Monoclinic HfTiC2 from first principles

This crystal was built from HfTiN2 (C2/m; itself made from TiN by substitution) by replacing N by C.

Structure relaxed by PBE in the program VASP. Relaxed separately: the machine-learned potential PET-OMat-S.

Computing times, on virtual CPUs of a shared server
Method | k-points | One run
PBE (VASP) | 12×12×7 | 2.9 min on 6 CPUs
PET-OMat-S | n/a | under 1 s on 1 CPU
One run is the wall time to compute the 8-atom cell from scratch, at fixed geometry with those k-points, plus any analysis of its bands, orbitals and charges, which differs between methods.

The formation energy's elemental references include diamond-cubic C. The density of states is a broadened average over interpolated bands, and can be 20% or more from the value at the Fermi level itself.

Monoclinic, C2/m (No. 12), with a = 10.563 Å, b = 3.190 Å, c = 5.512 Å, β = 99.9°
C 4i (0.7524, 0, 0.238), 2d (0, 1/2, 1/2), 2a (0, 0, 0)
Ti 4i (0.3748, 0, 0.122)
Hf 4i (0.1251, 0, 0.372)

Method | Formation energy (eV/atom) | Volume per atom (Å³) | Bulk modulus (GPa) | Density of states within 0.4 eV of E_F (states/eV per atom)
PBE | −0.901 | 11.43 | n/a | 0.16
PET-OMat-S | −0.888 | 11.43 | 234 | n/a

It has no band gap in PBE, and the states at the Fermi level are mainly C p and Ti d.

At 0 K, PET-OMat-S finds no imaginary vibration in a supercell of 64 atoms.